Relaxed structures: C18H4Cl4N4S4

Hydrostatic pressure was applied to C18H4Cl4N4S4. The atoms and the lattice relaxed at each pressure.

C18H4Cl4N4S4 (P-1), relaxed in HSE06+D3 (VASP):
{"group": "P-1", "cell": {"a": 6.186, "b": 7.922, "c": 10.332, "alpha": 88.98, "beta": 79.63, "gamma": 76.16}, "sites": [["C", "2i", 0.001, 0.0326, 0.0596], ["C", "2i", 0.108, 0.606, 0.2936], ["C", "2i", 0.1105, 0.7121, 0.5095], ["C", "2i", 0.1142, 0.8115, 0.7131], ["C", "2i", 0.119, 0.196, 0.4807], ["C", "2i", 0.1192, 0.0968, 0.2766], ["C", "2i", 0.1219, 0.3045, 0.6958], ["C", "2i", 0.2217, 0.6132, 0.3952], ["C", "2i", 0.233, 0.2062, 0.5848], ["Cl", "2i", 0.2449, 0.4892, 0.1532], ["Cl", "2i", 0.2629, 0.3208, 0.8205], ["H", "2i", 0.3965, 0.542, 0.3883], ["H", "2i", 0.4084, 0.1365, 0.577], ["N", "2i", 0.2253, 0.7186, 0.6094], ["N", "2i", 0.2318, 0.0993, 0.3707], ["S", "2i", 0.238, 0.8318, 0.8474], ["S", "2i", 0.2439, 0.9854, 0.1292]]}

C18H4Cl4N4S4 (P-1), at 0.5 GPa, relaxed in HSE06+D3 (VASP):
{"group": "P-1", "cell": {"a": 6.077, "b": 7.801, "c": 10.24, "alpha": 88.16, "beta": 79.11, "gamma": 76.73}, "sites": [["C", "2i", 0.0012, 0.0331, 0.0598], ["C", "2i", 0.1099, 0.6036, 0.2907], ["C", "2i", 0.1123, 0.7099, 0.5076], ["C", "2i", 0.1154, 0.81, 0.7122], ["C", "2i", 0.12, 0.1967, 0.4831], ["C", "2i", 0.1206, 0.0971, 0.2778], ["C", "2i", 0.1223, 0.3057, 0.6991], ["C", "2i", 0.2249, 0.6097, 0.393], ["C", "2i", 0.2352, 0.2062, 0.588], ["Cl", "2i", 0.2493, 0.487, 0.1491], ["Cl", "2i", 0.2652, 0.322, 0.8247], ["H", "2i", 0.4013, 0.5369, 0.3869], ["H", "2i", 0.4124, 0.1349, 0.5807], ["N", "2i", 0.2283, 0.7159, 0.6083], ["N", "2i", 0.2343, 0.0991, 0.3726], ["S", "2i", 0.2405, 0.8299, 0.8475], ["S", "2i", 0.2471, 0.9858, 0.1296]]}

C18H4Cl4N4S4 (P-1), at 0.5 GPa, relaxed in r2SCAN+D3(BJ) (our DFT code):
{"group": "P-1", "cell": {"a": 6.021, "b": 7.488, "c": 10.251, "alpha": 87.63, "beta": 78.55, "gamma": 78.3}, "sites": [["C", "2i", 0.0014, 0.0341, 0.0598], ["C", "2i", 0.1103, 0.6054, 0.2867], ["C", "2i", 0.1127, 0.7095, 0.5048], ["C", "2i", 0.1155, 0.8094, 0.7102], ["C", "2i", 0.122, 0.1987, 0.4841], ["C", "2i", 0.1224, 0.1007, 0.2778], ["C", "2i", 0.1235, 0.306, 0.7013], ["C", "2i", 0.2264, 0.611, 0.3889], ["C", "2i", 0.2379, 0.2084, 0.5887], ["Cl", "2i", 0.2517, 0.4923, 0.1416], ["Cl", "2i", 0.2692, 0.3241, 0.8267], ["H", "2i", 0.4037, 0.5394, 0.3816], ["H", "2i", 0.4162, 0.1387, 0.5801], ["N", "2i", 0.23, 0.7159, 0.6051], ["N", "2i", 0.2381, 0.1032, 0.372], ["S", "2i", 0.2431, 0.8311, 0.8451], ["S", "2i", 0.2509, 0.9919, 0.1272]]}

C18H4Cl4N4S4 (P-1), at 1 GPa, relaxed in HSE06+D3 (VASP):
{"group": "P-1", "cell": {"a": 5.996, "b": 7.645, "c": 10.231, "alpha": 88.28, "beta": 78.88, "gamma": 77.37}, "sites": [["C", "2i", 0.0014, 0.0338, 0.0598], ["C", "2i", 0.1116, 0.6033, 0.2876], ["C", "2i", 0.1134, 0.7083, 0.5058], ["C", "2i", 0.1163, 0.808, 0.7114], ["C", "2i", 0.1211, 0.1977, 0.4842], ["C", "2i", 0.1221, 0.0987, 0.2778], ["C", "2i", 0.123, 0.3055, 0.7014], ["C", "2i", 0.2274, 0.6081, 0.3903], ["C", "2i", 0.2373, 0.2062, 0.5894], ["Cl", "2i", 0.2518, 0.4882, 0.1443], ["Cl", "2i", 0.2671, 0.3218, 0.8271], ["H", "2i", 0.4053, 0.5343, 0.3839], ["H", "2i", 0.4162, 0.1341, 0.5817], ["N", "2i", 0.2304, 0.7136, 0.6068], ["N", "2i", 0.237, 0.1002, 0.3727], ["S", "2i", 0.2424, 0.8277, 0.8469], ["S", "2i", 0.2502, 0.9877, 0.1287]]}

C18H4Cl4N4S4 (P-1), at 1 GPa, relaxed in rVV10 (our DFT code):
{"group": "P-1", "cell": {"a": 5.956, "b": 7.397, "c": 10.243, "alpha": 86.9, "beta": 78.19, "gamma": 78.15}, "sites": [["C", "2i", 0.0014, 0.0354, 0.0596], ["C", "2i", 0.114, 0.6043, 0.2826], ["C", "2i", 0.1158, 0.7066, 0.5021], ["C", "2i", 0.1182, 0.8067, 0.7088], ["C", "2i", 0.1235, 0.2002, 0.4863], ["C", "2i", 0.1241, 0.3064, 0.7048], ["C", "2i", 0.1242, 0.1031, 0.2785], ["C", "2i", 0.2319, 0.6079, 0.3853], ["C", "2i", 0.2415, 0.2085, 0.5912], ["Cl", "2i", 0.2587, 0.4935, 0.1346], ["Cl", "2i", 0.2727, 0.3244, 0.8309], ["H", "2i", 0.4124, 0.5341, 0.3783], ["H", "2i", 0.4232, 0.1371, 0.5826], ["N", "2i", 0.2354, 0.7123, 0.6029], ["N", "2i", 0.2425, 0.1044, 0.3732], ["S", "2i", 0.2491, 0.828, 0.8442], ["S", "2i", 0.2577, 0.995, 0.1261]]}

C18H4Cl4N4S4 (P-1), at 1 GPa, relaxed in r2SCAN+D3(BJ) (our DFT code):
{"group": "P-1", "cell": {"a": 5.972, "b": 7.368, "c": 10.228, "alpha": 87.49, "beta": 78.31, "gamma": 78.52}, "sites": [["C", "2i", 0.0014, 0.0348, 0.0598], ["C", "2i", 0.1111, 0.6053, 0.2842], ["C", "2i", 0.1133, 0.7083, 0.5033], ["C", "2i", 0.1163, 0.8079, 0.7094], ["C", "2i", 0.1232, 0.1993, 0.4847], ["C", "2i", 0.1236, 0.1018, 0.2777], ["C", "2i", 0.1247, 0.306, 0.7028], ["C", "2i", 0.228, 0.6098, 0.3866], ["C", "2i", 0.2403, 0.2084, 0.5893], ["Cl", "2i", 0.253, 0.4933, 0.1378], ["Cl", "2i", 0.2718, 0.3238, 0.8281], ["H", "2i", 0.4066, 0.5374, 0.3791], ["H", "2i", 0.4201, 0.1383, 0.5802], ["N", "2i", 0.2317, 0.7144, 0.6036], ["N", "2i", 0.2404, 0.1041, 0.3719], ["S", "2i", 0.2451, 0.8296, 0.8444], ["S", "2i", 0.2535, 0.9935, 0.1261]]}

C18H4Cl4N4S4 (P-1), at 1.5 GPa, relaxed in HSE06+D3 (VASP):
{"group": "P-1", "cell": {"a": 5.968, "b": 7.519, "c": 10.179, "alpha": 87.67, "beta": 78.75, "gamma": 77.33}, "sites": [["C", "2i", 0.0014, 0.0345, 0.0598], ["C", "2i", 0.1126, 0.6036, 0.2852], ["C", "2i", 0.1143, 0.7079, 0.5044], ["C", "2i", 0.1174, 0.8079, 0.7105], ["C", "2i", 0.1223, 0.1986, 0.4849], ["C", "2i", 0.1234, 0.1, 0.2778], ["C", "2i", 0.1241, 0.3061, 0.703], ["C", "2i", 0.2295, 0.6081, 0.3881], ["C", "2i", 0.2396, 0.2073, 0.5902], ["Cl", "2i", 0.2536, 0.4903, 0.1406], ["Cl", "2i", 0.269, 0.3228, 0.8288], ["H", "2i", 0.4088, 0.5343, 0.3814], ["H", "2i", 0.42, 0.1354, 0.5819], ["N", "2i", 0.2325, 0.7138, 0.6052], ["N", "2i", 0.2393, 0.1019, 0.3727], ["S", "2i", 0.245, 0.8287, 0.8458], ["S", "2i", 0.2527, 0.991, 0.1274]]}

C18H4Cl4N4S4 (P-1), at 1.5 GPa, relaxed in rVV10 (our DFT code):
{"group": "P-1", "cell": {"a": 5.918, "b": 7.317, "c": 10.218, "alpha": 86.67, "beta": 78.01, "gamma": 78.35}, "sites": [["C", "2i", 0.0014, 0.0357, 0.0597], ["C", "2i", 0.1145, 0.604, 0.2813], ["C", "2i", 0.1163, 0.706, 0.5014], ["C", "2i", 0.1185, 0.806, 0.7085], ["C", "2i", 0.1244, 0.2006, 0.4866], ["C", "2i", 0.1249, 0.3065, 0.7056], ["C", "2i", 0.1252, 0.1038, 0.2783], ["C", "2i", 0.2332, 0.607, 0.3842], ["C", "2i", 0.2432, 0.2085, 0.5917], ["Cl", "2i", 0.2591, 0.494, 0.1325], ["Cl", "2i", 0.2743, 0.3246, 0.8318], ["H", "2i", 0.4145, 0.5326, 0.3772], ["H", "2i", 0.4259, 0.1368, 0.5828], ["N", "2i", 0.2365, 0.7114, 0.6023], ["N", "2i", 0.2442, 0.1049, 0.3731], ["S", "2i", 0.2504, 0.8272, 0.844], ["S", "2i", 0.2591, 0.9959, 0.1255]]}

C18H4Cl4N4S4 (P-1), at 1.5 GPa, relaxed in r2SCAN+D3(BJ) (our DFT code):
{"group": "P-1", "cell": {"a": 5.928, "b": 7.291, "c": 10.183, "alpha": 87.0, "beta": 78.13, "gamma": 78.6}, "sites": [["C", "2i", 0.0014, 0.035, 0.0599], ["C", "2i", 0.112, 0.6052, 0.2829], ["C", "2i", 0.1144, 0.7077, 0.5026], ["C", "2i", 0.1174, 0.8078, 0.7089], ["C", "2i", 0.1242, 0.1999, 0.4853], ["C", "2i", 0.1247, 0.1025, 0.2777], ["C", "2i", 0.1256, 0.3062, 0.7039], ["C", "2i", 0.23, 0.6094, 0.3854], ["C", "2i", 0.2423, 0.2091, 0.5899], ["Cl", "2i", 0.2542, 0.495, 0.1354], ["Cl", "2i", 0.2733, 0.3247, 0.8291], ["H", "2i", 0.4098, 0.5367, 0.3779], ["H", "2i", 0.4236, 0.139, 0.5806], ["N", "2i", 0.2339, 0.7142, 0.6028], ["N", "2i", 0.2426, 0.1051, 0.3719], ["S", "2i", 0.2472, 0.8302, 0.8438], ["S", "2i", 0.2555, 0.9951, 0.1256]]}

C18H4Cl4N4S4 (P-1), at 2 GPa, relaxed in HSE06+D3 (VASP):
{"group": "P-1", "cell": {"a": 5.924, "b": 7.423, "c": 10.146, "alpha": 87.33, "beta": 78.63, "gamma": 77.59}, "sites": [["C", "2i", 0.0015, 0.0352, 0.0597], ["C", "2i", 0.1134, 0.6035, 0.2836], ["C", "2i", 0.115, 0.707, 0.5034], ["C", "2i", 0.1183, 0.8071, 0.7101], ["C", "2i", 0.1231, 0.1992, 0.4857], ["C", "2i", 0.1243, 0.1012, 0.2779], ["C", "2i", 0.1247, 0.3062, 0.7044], ["C", "2i", 0.231, 0.6074, 0.3868], ["C", "2i", 0.2411, 0.2076, 0.5912], ["Cl", "2i", 0.2552, 0.4918, 0.138], ["Cl", "2i", 0.2705, 0.3236, 0.8302], ["H", "2i", 0.4112, 0.5331, 0.3803], ["H", "2i", 0.4225, 0.1354, 0.583], ["N", "2i", 0.2341, 0.713, 0.6045], ["N", "2i", 0.2411, 0.103, 0.3731], ["S", "2i", 0.2466, 0.828, 0.8457], ["S", "2i", 0.2547, 0.9931, 0.1268]]}

C18H4Cl4N4S4 (P-1), at 2 GPa, relaxed in rVV10 (our DFT code):
{"group": "P-1", "cell": {"a": 5.89, "b": 7.252, "c": 10.189, "alpha": 86.34, "beta": 77.89, "gamma": 78.41}, "sites": [["C", "2i", 0.0013, 0.036, 0.0597], ["C", "2i", 0.1149, 0.6041, 0.2802], ["C", "2i", 0.1168, 0.7058, 0.5007], ["C", "2i", 0.1193, 0.8061, 0.708], ["C", "2i", 0.1252, 0.2009, 0.4871], ["C", "2i", 0.1257, 0.1039, 0.2785], ["C", "2i", 0.1258, 0.3067, 0.7063], ["C", "2i", 0.2342, 0.6066, 0.3833], ["C", "2i", 0.2446, 0.2089, 0.5922], ["Cl", "2i", 0.26, 0.4951, 0.1307], ["Cl", "2i", 0.2756, 0.3253, 0.8325], ["H", "2i", 0.4162, 0.5318, 0.3763], ["H", "2i", 0.4283, 0.1372, 0.583], ["N", "2i", 0.2379, 0.7114, 0.6014], ["N", "2i", 0.2455, 0.1053, 0.3732], ["S", "2i", 0.2521, 0.8273, 0.8435], ["S", "2i", 0.2603, 0.9966, 0.1252]]}

C18H4Cl4N4S4 (P-1), at 2 GPa, relaxed in r2SCAN+D3(BJ) (our DFT code):
{"group": "P-1", "cell": {"a": 5.899, "b": 7.209, "c": 10.164, "alpha": 86.82, "beta": 78.05, "gamma": 78.69}, "sites": [["C", "2i", 0.0013, 0.0356, 0.0599], ["C", "2i", 0.1126, 0.605, 0.2812], ["C", "2i", 0.1149, 0.7072, 0.5014], ["C", "2i", 0.118, 0.8074, 0.7083], ["C", "2i", 0.1251, 0.2006, 0.4859], ["C", "2i", 0.1255, 0.1032, 0.2778], ["C", "2i", 0.1264, 0.3063, 0.705], ["C", "2i", 0.2311, 0.6087, 0.384], ["C", "2i", 0.2438, 0.2092, 0.5907], ["Cl", "2i", 0.2555, 0.4958, 0.1327], ["Cl", "2i", 0.2749, 0.325, 0.8305], ["H", "2i", 0.4117, 0.5351, 0.3764], ["H", "2i", 0.426, 0.1387, 0.5811], ["N", "2i", 0.235, 0.7134, 0.6018], ["N", "2i", 0.2439, 0.1058, 0.3721], ["S", "2i", 0.2488, 0.8295, 0.8433], ["S", "2i", 0.2569, 0.9966, 0.125]]}
